Relaxed structures: Sc2Pd2Pb

In Sc2Pd2Pb, one Pb atom in 6 was replaced by Al, Zn or In. All runs used one cell of 30 atoms, in which the atoms and the lattice relaxed.

Sc2Pd2Pb (P4/mbm), relaxed in r2SCAN:
{"group": "P4/mbm", "cell": {"a": 7.642, "c": 3.34}, "sites": [["Pb", "2a", 0, 0, 0], ["Pd", "4g", 0.1275, 0.6275, 0], ["Sc", "4h", 0.1664, 0.3336, 0.5]]}

Sc2Pd2Pb (P4/mbm), relaxed in HSE06:
{"group": "P4/mbm", "cell": {"a": 7.645, "c": 3.347}, "sites": [["Pb", "2a", 0, 0, 0], ["Pd", "4g", 0.1283, 0.6283, 0], ["Sc", "4h", 0.1647, 0.3353, 0.5]]}

Sc2Pd2Pb (P4/mbm), relaxed in HSE12s:
{"group": "P4/mbm", "cell": {"a": 7.627, "c": 3.366}, "sites": [["Pb", "2a", 0, 0, 0], ["Pd", "4g", 0.1285, 0.6285, 0], ["Sc", "4h", 0.165, 0.335, 0.5]]}

Al substituting for Pb in Sc2Pd2Pb (P4/mbm), 1 in 6, relaxed in r2SCAN:
{"group": "P4/m", "cell": {"a": 7.595, "c": 10.019}, "sites": [["Al", "1a", 0, 0, 0], ["Pb", "1c", 0.5, 0.5, 0], ["Pb", "2g", 0, 0, 0.3237], ["Pb", "2h", 0.5, 0.5, 0.332], ["Pd", "4j", 0.123, 0.6366, 0], ["Pd", "8l", 0.1302, 0.6249, 0.3339], ["Sc", "4k", 0.1629, 0.3277, 0.5], ["Sc", "8l", 0.1618, 0.3254, 0.1647]]}

Al substituting for Pb in Sc2Pd2Pb (P4/mbm), 1 in 6, relaxed in PBEsol:
{"group": "P4/m", "cell": {"a": 7.559, "c": 9.867}, "sites": [["Al", "1a", 0, 0, 0], ["Pb", "1c", 0.5, 0.5, 0], ["Pb", "2g", 0, 0, 0.3249], ["Pb", "2h", 0.5, 0.5, 0.3325], ["Pd", "4j", 0.1229, 0.6359, 0], ["Pd", "8l", 0.1294, 0.6252, 0.3336], ["Sc", "4k", 0.1639, 0.3282, 0.5], ["Sc", "8l", 0.1633, 0.3265, 0.1649]]}

Al substituting for Pb in Sc2Pd2Pb (P4/mbm), 1 in 6, relaxed in HSE06:
{"group": "P4/m", "cell": {"a": 7.595, "c": 10.061}, "sites": [["Al", "1a", 0, 0, 0], ["Pb", "1c", 0.5, 0.5, 0], ["Pb", "2g", 0, 0, 0.3261], ["Pb", "2h", 0.5, 0.5, 0.332], ["Pd", "4j", 0.1244, 0.6365, 0], ["Pd", "8l", 0.1309, 0.6259, 0.3334], ["Sc", "4k", 0.162, 0.33, 0.5], ["Sc", "8l", 0.1606, 0.3276, 0.1645]]}

Al substituting for Pb in Sc2Pd2Pb (P4/mbm), 1 in 6, relaxed in HSE12s:
{"group": "P4/m", "cell": {"a": 7.587, "c": 10.086}, "sites": [["Al", "1a", 0, 0, 0], ["Pb", "1c", 0.5, 0.5, 0], ["Pb", "2g", 0, 0, 0.3256], ["Pb", "2h", 0.5, 0.5, 0.332], ["Pd", "4j", 0.1249, 0.6366, 0], ["Pd", "8l", 0.1313, 0.6261, 0.3334], ["Sc", "4k", 0.1617, 0.3299, 0.5], ["Sc", "8l", 0.1602, 0.3274, 0.1645]]}

Zn substituting for Pb in Sc2Pd2Pb (P4/mbm), 1 in 6, relaxed in r2SCAN:
{"group": "P4/m", "cell": {"a": 7.601, "c": 9.99}, "sites": [["Pb", "1c", 0.5, 0.5, 0], ["Pb", "2g", 0, 0, 0.3263], ["Pb", "2h", 0.5, 0.5, 0.3319], ["Pd", "4j", 0.1258, 0.6327, 0], ["Pd", "8l", 0.1303, 0.6247, 0.3331], ["Sc", "4k", 0.1632, 0.3276, 0.5], ["Sc", "8l", 0.1608, 0.3229, 0.164], ["Zn", "1a", 0, 0, 0]]}

Zn substituting for Pb in Sc2Pd2Pb (P4/mbm), 1 in 6, relaxed in PBEsol:
{"group": "P4/m", "cell": {"a": 7.56, "c": 9.849}, "sites": [["Pb", "1c", 0.5, 0.5, 0], ["Pb", "2g", 0, 0, 0.3262], ["Pb", "2h", 0.5, 0.5, 0.3324], ["Pd", "4j", 0.1258, 0.6321, 0], ["Pd", "8l", 0.1298, 0.6248, 0.333], ["Sc", "4k", 0.1636, 0.3277, 0.5], ["Sc", "8l", 0.1616, 0.3236, 0.1643], ["Zn", "1a", 0, 0, 0]]}

Zn substituting for Pb in Sc2Pd2Pb (P4/mbm), 1 in 6, relaxed in HSE06:
{"group": "P4/m", "cell": {"a": 7.597, "c": 10.055}, "sites": [["Pb", "1c", 0.5, 0.5, 0], ["Pb", "2g", 0, 0, 0.3282], ["Pb", "2h", 0.5, 0.5, 0.3321], ["Pd", "4j", 0.1274, 0.6322, 0], ["Pd", "8l", 0.1311, 0.6254, 0.3327], ["Sc", "4k", 0.1621, 0.329, 0.5], ["Sc", "8l", 0.1597, 0.3243, 0.1638], ["Zn", "1a", 0, 0, 0]]}

Zn substituting for Pb in Sc2Pd2Pb (P4/mbm), 1 in 6, relaxed in HSE12s:
{"group": "P4/m", "cell": {"a": 7.59, "c": 10.084}, "sites": [["Pb", "1c", 0.5, 0.5, 0], ["Pb", "2g", 0, 0, 0.3284], ["Pb", "2h", 0.5, 0.5, 0.3321], ["Pd", "4j", 0.1276, 0.6326, 0], ["Pd", "8l", 0.1312, 0.6259, 0.3327], ["Sc", "4k", 0.1622, 0.3296, 0.5], ["Sc", "8l", 0.1599, 0.3252, 0.1638], ["Zn", "1a", 0, 0, 0]]}

In substituting for Pb in Sc2Pd2Pb (P4/mbm), 1 in 6, relaxed in r2SCAN:
{"group": "P4/m", "cell": {"a": 7.629, "c": 10.004}, "sites": [["In", "1a", 0, 0, 0], ["Pb", "1c", 0.5, 0.5, 0], ["Pb", "2g", 0, 0, 0.33], ["Pb", "2h", 0.5, 0.5, 0.333], ["Pd", "4j", 0.1253, 0.6319, 0], ["Pd", "8l", 0.1287, 0.6262, 0.3335], ["Sc", "4k", 0.1649, 0.3311, 0.5], ["Sc", "8l", 0.1647, 0.3304, 0.1657]]}

In substituting for Pb in Sc2Pd2Pb (P4/mbm), 1 in 6, relaxed in PBEsol:
{"group": "P4/m", "cell": {"a": 7.588, "c": 9.862}, "sites": [["In", "1a", 0, 0, 0], ["Pb", "1c", 0.5, 0.5, 0], ["Pb", "2g", 0, 0, 0.3301], ["Pb", "2h", 0.5, 0.5, 0.3332], ["Pd", "4j", 0.1253, 0.6312, 0], ["Pd", "8l", 0.1283, 0.6261, 0.3335], ["Sc", "4k", 0.1655, 0.3306, 0.5], ["Sc", "8l", 0.1654, 0.3301, 0.1659]]}

In substituting for Pb in Sc2Pd2Pb (P4/mbm), 1 in 6, relaxed in HSE06:
{"group": "P4/m", "cell": {"a": 7.624, "c": 10.062}, "sites": [["In", "1a", 0, 0, 0], ["Pb", "1c", 0.5, 0.5, 0], ["Pb", "2g", 0, 0, 0.3311], ["Pb", "2h", 0.5, 0.5, 0.333], ["Pd", "4j", 0.1267, 0.6322, 0], ["Pd", "8l", 0.1298, 0.6269, 0.3332], ["Sc", "4k", 0.163, 0.3324, 0.5], ["Sc", "8l", 0.1628, 0.3316, 0.1655]]}

In substituting for Pb in Sc2Pd2Pb (P4/mbm), 1 in 6, relaxed in HSE12s:
{"group": "P4/m", "cell": {"a": 7.617, "c": 10.083}, "sites": [["In", "1a", 0, 0, 0], ["Pb", "1c", 0.5, 0.5, 0], ["Pb", "2g", 0, 0, 0.331], ["Pb", "2h", 0.5, 0.5, 0.3331], ["Pd", "4j", 0.127, 0.6325, 0], ["Pd", "8l", 0.13, 0.6273, 0.3332], ["Sc", "4k", 0.163, 0.3328, 0.5], ["Sc", "8l", 0.1627, 0.332, 0.1654]]}
